Relaxed structures: CaBi2TiO6

In CaBi2TiO6, one Bi atom in 6 (3-fold site) was replaced by Sn, Sb or Hf. All runs used one cell of 30 atoms, in which the atoms and the lattice relaxed.

Sn substituting for Bi (3-fold site) in CaBi2TiO6 (R3), 1 in 6, spin-polarized, relaxed in HSE06 (VASP):
30
Lattice="-5.7592 0 0 2.8796 4.9877 0 0 0 -14.5207" pbc="T T T"
Ca 0 0 -14.444
O 0.693 1.982 -13.622
O -1.509 3.397 -13.622
O 0.817 4.596 -13.622
Bi -2.88 1.663 -12.883
Ti 0 3.325 -12.124
O -1.061 1.996 -11.303
O 1.681 3.071 -11.303
O -0.62 4.908 -11.303
Sn 0 0 -10.292
Ca -2.88 1.663 -9.699
O -1.503 0.136 -8.807
O -4.89 1.233 -8.807
O -2.246 3.618 -8.807
Bi 0 3.325 -8.072
Ti 0 0 -7.322
O -0.453 1.623 -6.484
O 1.7 3.784 -6.484
O -1.248 4.568 -6.484
Bi -2.88 1.663 -5.514
Ca 0 3.325 -4.851
O -2.263 0.281 -3.912
O -4.384 1.82 -3.912
O -1.991 2.887 -3.912
Bi 0 0 -3.167
Ti -2.88 1.663 -2.455
O -4.072 0.468 -1.605
O -1.249 1.227 -1.605
O -3.318 3.293 -1.605
Bi 0 3.325 -0.702

Sn substituting for Bi (3-fold site) in CaBi2TiO6 (R3), 1 in 6, spin-polarized, relaxed in PBEsol (VASP):
30
Lattice="-5.7453 0 0 2.8727 4.9756 0 0 0 -14.3334" pbc="T T T"
Ca 0 0 -14.255
O 0.694 1.975 -13.442
O -1.509 3.387 -13.442
O 0.815 4.589 -13.442
Bi -2.873 1.659 -12.767
Ti 0 3.317 -11.98
O -1.028 1.952 -11.131
O 1.697 3.109 -11.131
O -0.668 4.89 -11.131
Sn 0 0 -10.225
Ca -2.873 1.659 -9.584
O -1.509 0.136 -8.677
O -4.873 1.238 -8.677
O -2.236 3.601 -8.677
Bi 0 3.317 -8.011
Ti 0 0 -7.223
O -0.495 1.617 -6.366
O 1.72 3.738 -6.366
O -1.225 4.596 -6.366
Bi -2.873 1.659 -5.52
Ca 0 3.317 -4.783
O -2.243 0.276 -3.851
O -4.385 1.805 -3.851
O -1.99 2.895 -3.851
Bi 0 0 -3.176
Ti -2.873 1.659 -2.419
O -4.039 0.433 -1.551
O -1.228 1.262 -1.551
O -3.351 3.281 -1.551
Bi 0 3.317 -0.778

Sn substituting for Bi (3-fold site) in CaBi2TiO6 (R3), 1 in 6, spin-polarized, relaxed in r2SCAN (VASP):
30
Lattice="-5.7793 0 0 2.8897 5.005 0 0 0 -14.391" pbc="T T T"
Ca 0 0 -14.303
O 0.698 1.993 -13.498
O -1.513 3.404 -13.498
O 0.814 4.613 -13.498
Bi -2.89 1.668 -12.807
Ti 0 3.337 -12.017
O -1.05 1.985 -11.176
O 1.696 3.103 -11.176
O -0.645 4.922 -11.176
Sn 0 0 -10.248
Ca -2.89 1.668 -9.618
O -1.507 0.133 -8.728
O -4.911 1.239 -8.728
O -2.251 3.633 -8.728
Bi 0 3.337 -8.041
Ti 0 0 -7.256
O -0.478 1.628 -6.405
O 1.718 3.777 -6.405
O -1.241 4.605 -6.405
Bi -2.89 1.668 -5.517
Ca 0 3.337 -4.807
O -2.266 0.282 -3.871
O -4.402 1.821 -3.871
O -2.001 2.902 -3.871
Bi 0 0 -3.171
Ti -2.89 1.668 -2.428
O -4.077 0.453 -1.562
O -1.243 1.248 -1.562
O -3.349 3.304 -1.562
Bi 0 3.337 -0.751

Sb substituting for Bi (3-fold site) in CaBi2TiO6 (R3), 1 in 6, relaxed in HSE06 (VASP):
30
Lattice="-5.798 0 0 2.899 5.0212 0 0 0 -14.7908" pbc="T T T"
Ca 0 0 -14.743
O 0.614 1.962 -13.874
O -1.507 3.508 -13.874
O 0.893 4.572 -13.874
Bi -2.899 1.674 -13.055
Ti 0 3.347 -12.351
O -1.242 2.212 -11.536
O 1.605 2.84 -11.536
O -0.362 4.991 -11.536
Sb 0 0 -10.369
Ca -2.899 1.674 -9.915
O -1.475 0.187 -8.97
O -4.899 1.184 -8.97
O -2.323 3.65 -8.97
Bi 0 3.347 -8.158
Ti 0 0 -7.436
O -0.368 1.657 -6.648
O 1.648 3.874 -6.648
O -1.28 4.512 -6.648
Bi -2.899 1.674 -5.537
Ca 0 3.347 -4.927
O -2.308 0.277 -4.013
O -4.404 1.86 -4.013
O -1.985 2.884 -4.013
Bi 0 0 -3.176
Ti -2.899 1.674 -2.505
O -4.143 0.53 -1.691
O -1.287 1.168 -1.691
O -3.267 3.323 -1.691
Bi 0 3.347 -0.609

Sb substituting for Bi (3-fold site) in CaBi2TiO6 (R3), 1 in 6, relaxed in PBEsol (VASP):
30
Lattice="-5.7755 0 0 2.8877 5.0017 0 0 0 -14.3931" pbc="T T T"
Ca 0 0 -14.322
O 0.658 1.964 -13.487
O -1.516 3.45 -13.487
O 0.858 4.589 -13.487
Bi -2.888 1.667 -12.768
Ti 0 3.334 -11.997
O -1.168 2.12 -11.157
O 1.636 2.93 -11.157
O -0.468 4.953 -11.157
Sb 0 0 -10.22
Ca -2.888 1.667 -9.617
O -1.483 0.135 -8.742
O -4.917 1.217 -8.742
O -2.263 3.65 -8.742
Bi 0 3.334 -8.049
Ti 0 0 -7.235
O -0.46 1.64 -6.434
O 1.698 3.783 -6.434
O -1.237 4.58 -6.434
Bi -2.888 1.667 -5.502
Ca 0 3.334 -4.8
O -2.258 0.279 -3.897
O -4.404 1.816 -3.897
O -2.001 2.906 -3.897
Bi 0 0 -3.164
Ti -2.888 1.667 -2.423
O -4.078 0.462 -1.588
O -1.249 1.239 -1.588
O -3.336 3.301 -1.588
Bi 0 3.334 -0.702

Sb substituting for Bi (3-fold site) in CaBi2TiO6 (R3), 1 in 6, relaxed in r2SCAN (VASP):
30
Lattice="-5.8141 0 0 2.907 5.0351 0 0 0 -14.5694" pbc="T T T"
Ca 0 0 -14.507
O 0.64 1.976 -13.661
O -1.515 3.493 -13.661
O 0.876 4.601 -13.661
Bi -2.907 1.678 -12.897
Ti 0 3.357 -12.151
O -1.218 2.183 -11.32
O 1.625 2.889 -11.32
O -0.407 4.998 -11.32
Sb 0 0 -10.278
Ca -2.907 1.678 -9.746
O -1.48 0.159 -8.847
O -4.937 1.202 -8.847
O -2.304 3.674 -8.847
Bi 0 3.357 -8.102
Ti 0 0 -7.32
O -0.413 1.66 -6.528
O 1.676 3.847 -6.528
O -1.263 4.563 -6.528
Bi -2.907 1.678 -5.521
Ca 0 3.357 -4.856
O -2.295 0.283 -3.952
O -4.421 1.846 -3.952
O -2.005 2.906 -3.952
Bi 0 0 -3.172
Ti -2.907 1.678 -2.459
O -4.135 0.5 -1.632
O -1.273 1.204 -1.632
O -3.314 3.331 -1.632
Bi 0 3.357 -0.662

Hf substituting for Bi (3-fold site) in CaBi2TiO6 (R3), 1 in 6, spin-polarized, relaxed in HSE06 (VASP):
30
Lattice="-5.7613 0 0 2.8806 4.9894 0 0 0 -14.3724" pbc="T T T"
Ca 0 0 -14.308
O 0.646 1.983 -13.421
O -1.487 3.439 -13.421
O 0.841 4.558 -13.421
Bi -2.881 1.663 -13.141
Ti 0 3.326 -11.882
O -0.646 1.781 -11.038
O 1.661 3.54 -11.038
O -1.015 4.658 -11.038
Hf 0 0 -10.148
Ca -2.881 1.663 -9.809
O -1.497 0.221 -8.714
O -4.821 1.186 -8.714
O -2.323 3.582 -8.714
Bi 0 3.326 -8.018
Ti 0 0 -7.256
O -0.438 1.641 -6.427
O 1.679 3.79 -6.427
O -1.24 4.548 -6.427
Bi -2.881 1.663 -5.508
Ca 0 3.326 -4.796
O -2.269 0.289 -3.88
O -4.376 1.82 -3.88
O -1.997 2.88 -3.88
Bi 0 0 -3.173
Ti -2.881 1.663 -2.44
O -4.078 0.445 -1.596
O -1.227 1.235 -1.596
O -3.337 3.309 -1.596
Bi 0 3.326 -0.682

Hf substituting for Bi (3-fold site) in CaBi2TiO6 (R3), 1 in 6, spin-polarized, relaxed in PBEsol (VASP):
30
Lattice="-5.7533 0 0 2.8767 4.9825 0 0 0 -14.171" pbc="T T T"
Ca 0 0 -14.095
O 0.641 1.979 -13.234
O -1.483 3.438 -13.234
O 0.843 4.548 -13.234
Bi -2.877 1.661 -13.007
Ti 0 3.322 -11.749
O -0.675 1.774 -10.88
O 1.678 3.511 -10.88
O -1.003 4.68 -10.88
Hf 0 0 -10.031
Ca -2.877 1.661 -9.696
O -1.509 0.208 -8.586
O -4.818 1.203 -8.586
O -2.303 3.571 -8.586
Bi 0 3.322 -7.958
Ti 0 0 -7.13
O -0.473 1.635 -6.305
O 1.697 3.755 -6.305
O -1.224 4.575 -6.305
Bi -2.877 1.661 -5.475
Ca 0 3.322 -4.717
O -2.268 0.279 -3.8
O -4.378 1.824 -3.8
O -1.985 2.879 -3.8
Bi 0 0 -3.175
Ti -2.877 1.661 -2.371
O -4.064 0.406 -1.543
O -1.197 1.26 -1.543
O -3.37 3.316 -1.543
Bi 0 3.322 -0.766

Hf substituting for Bi (3-fold site) in CaBi2TiO6 (R3), 1 in 6, spin-polarized, relaxed in r2SCAN (VASP):
30
Lattice="-5.7786 0 0 2.8893 5.0045 0 0 0 -14.2949" pbc="T T T"
Ca 0 0 -14.223
O 0.645 1.991 -13.349
O -1.488 3.45 -13.349
O 0.843 4.568 -13.349
Bi -2.889 1.668 -13.101
Ti 0 3.336 -11.841
O -0.659 1.78 -10.972
O 1.677 3.544 -10.972
O -1.019 4.685 -10.972
Hf 0 0 -10.104
Ca -2.889 1.668 -9.781
O -1.508 0.218 -8.66
O -4.836 1.197 -8.66
O -2.324 3.589 -8.66
Bi 0 3.336 -8.003
Ti 0 0 -7.201
O -0.456 1.645 -6.368
O 1.693 3.787 -6.368
O -1.237 4.577 -6.368
Bi -2.889 1.668 -5.512
Ca 0 3.336 -4.763
O -2.278 0.288 -3.848
O -4.391 1.829 -3.848
O -1.999 2.888 -3.848
Bi 0 0 -3.185
Ti -2.889 1.668 -2.415
O -4.088 0.426 -1.572
O -1.215 1.251 -1.572
O -3.366 3.327 -1.572
Bi 0 3.336 -0.734
